Relaxed structures: Ag5Al3

One point defect at a time was put into Ag5Al3: Ag vacancy (site 1 of 3); Ag vacancy (site 2 of 3); Ag vacancy (site 3 of 3). The perfect cell has 24 atoms. Its lattice was held, and the atoms relaxed.

Ag5Al3 (C2/m), relaxed in PBEsol:
{"group": "C2/m", "cell": {"a": 11.595, "b": 2.958, "c": 9.433, "beta": 127.16}, "sites": [["Ag", "2a", 0, 0, 0], ["Ag", "4i", 0.1184, 0, 0.3727], ["Ag", "4i", 0.2362, 0, 0.7493], ["Al", "2d", 0, 0.5, 0.5], ["Al", "4i", 0.1214, 0.5, 0.8793]]}

A neutral Ag vacancy (site 1 of 3) in Ag5Al3 (C2/m), 24-atom cell, relaxed in r2SCAN:
{"group": "C2/m", "cell": {"a": 11.874, "b": 8.839, "c": 9.492, "beta": 127.49}, "sites": [["Ag", "4g", 0, 0.3342, 0], ["Ag", "4i", 0.1145, 0, 0.3624], ["Ag", "4i", 0.2333, 0, 0.7446], ["Ag", "8j", 0.1166, 0.3327, 0.3709], ["Ag", "8j", 0.2385, 0.3329, 0.7505], ["Al", "2d", 0, 0.5, 0.5], ["Al", "4h", 0, 0.1669, 0.5], ["Al", "4i", 0.1288, 0.5, 0.8828], ["Al", "8j", 0.1214, 0.1657, 0.8853]]}

A neutral Ag vacancy (site 1 of 3) in Ag5Al3 (C2/m), 24-atom cell, relaxed in PBEsol:
{"group": "C2/m", "cell": {"a": 11.595, "b": 8.875, "c": 9.433, "beta": 127.16}, "sites": [["Ag", "4g", 0, 0.3374, 0], ["Ag", "4i", 0.1161, 0, 0.367], ["Ag", "4i", 0.2317, 0, 0.7472], ["Ag", "8j", 0.1185, 0.3335, 0.3719], ["Ag", "8j", 0.2409, 0.3334, 0.7536], ["Al", "2d", 0, 0.5, 0.5], ["Al", "4h", 0, 0.1688, 0.5], ["Al", "4i", 0.1268, 0.5, 0.8808], ["Al", "8j", 0.1167, 0.1649, 0.8849]]}

A neutral Ag vacancy (site 2 of 3) in Ag5Al3 (C2/m), 24-atom cell, relaxed in r2SCAN:
23
Lattice="5.937 4.4193 0.0311 -5.937 4.4193 -0.0311 0.1204 4.4193 7.5328" pbc="T T T"
Ag -0.027 2.946 0.016
Ag -0.008 5.898 0.002
Ag -0.008 8.833 0.002
Al -2.127 4.402 0.923
Al -2.206 7.366 0.9
Al 3.81 5.91 0.954
Ag 1.609 4.416 1.927
Ag -4.328 5.896 1.896
Ag 1.717 7.366 1.923
Ag -0.772 5.891 2.791
Ag -0.772 8.84 2.791
Al -2.848 4.405 3.721
Al -2.95 7.366 3.738
Al 3.089 5.907 3.752
Ag 0.87 4.421 4.717
Ag 0.87 10.31 4.717
Ag 0.92 7.366 4.75
Ag -1.556 5.887 5.594
Ag 4.39 7.366 5.614
Ag -1.556 8.844 5.594
Al -3.652 7.366 6.602
Al 2.295 5.881 6.676
Al 2.295 8.85 6.676

A neutral Ag vacancy (site 2 of 3) in Ag5Al3 (C2/m), 24-atom cell, relaxed in PBEsol:
23
Lattice="5.7974 4.4375 0.0084 -5.7974 4.4375 -0.0084 0.0888 4.4375 7.5175" pbc="T T T"
Ag -0.012 5.928 0.001
Ag -0.012 8.863 0.001
Al -2.153 7.396 0.918
Al -2.045 4.412 0.959
Al 3.753 5.943 0.968
Ag 1.554 4.433 1.904
Ag -4.244 5.921 1.895
Ag 1.676 7.396 1.899
Ag -0.755 5.937 2.797
Ag -0.755 8.855 2.797
Al -2.788 4.429 3.726
Al 3.01 5.925 3.734
Al -2.905 7.396 3.744
Ag 0.807 4.431 4.687
Ag 0.896 7.396 4.732
Ag 0.807 10.361 4.687
Ag -1.533 5.917 5.603
Ag 4.247 7.396 5.614
Ag -1.533 8.875 5.603
Al 2.196 5.889 6.64
Al -3.61 7.396 6.588
Al 2.196 8.903 6.64
Ag 0.077 7.396 7.514

A neutral Ag vacancy (site 3 of 3) in Ag5Al3 (C2/m), 24-atom cell, relaxed in r2SCAN:
23
Lattice="5.937 4.4193 0.0311 -5.937 4.4193 -0.0311 0.1204 4.4193 7.5328" pbc="T T T"
Ag 0.017 2.946 0.005
Al -2.174 4.429 0.855
Al 3.763 5.882 0.886
Al -2.172 7.366 0.861
Ag -4.258 5.866 1.921
Ag 1.664 7.366 1.905
Ag 1.679 4.446 1.952
Ag -0.772 2.946 2.79
Ag -0.787 5.894 2.803
Ag -0.787 8.838 2.803
Al 3.094 5.94 3.835
Al -2.95 7.366 3.754
Al 3.094 8.792 3.835
Ag 0.826 4.414 4.741
Ag 0.936 7.366 4.743
Ag 0.826 10.317 4.741
Ag -1.558 5.888 5.617
Ag -1.558 8.843 5.617
Al 2.344 5.924 6.614
Al -3.695 7.366 6.593
Al 2.344 8.807 6.614
Ag 0.107 4.421 7.513
Ag 0.107 10.31 7.513

A neutral Ag vacancy (site 3 of 3) in Ag5Al3 (C2/m), 24-atom cell, relaxed in PBEsol:
23
Lattice="5.7974 4.4375 0.0084 -5.7974 4.4375 -0.0084 0.0888 4.4375 7.5175" pbc="T T T"
Ag 0.035 2.958 0.008
Al -2.103 4.44 0.879
Al 3.695 5.914 0.888
Al -2.111 7.396 0.881
Ag 1.633 4.476 1.931
Ag -4.164 5.878 1.922
Ag 1.611 7.396 1.881
Ag -0.743 2.958 2.779
Ag -0.778 5.923 2.807
Ag -0.778 8.868 2.807
Al 3.02 5.967 3.824
Al -2.908 7.396 3.756
Al 3.02 8.824 3.824
Ag 0.771 4.43 4.723
Ag 0.895 7.396 4.722
Ag 0.771 10.362 4.723
Ag -1.541 5.929 5.63
Ag -1.541 8.862 5.63
Al 2.246 5.941 6.579
Al -3.661 7.396 6.581
Al 2.246 8.851 6.579
Ag 5.865 8.873 7.5
Ag 0.067 10.356 7.491
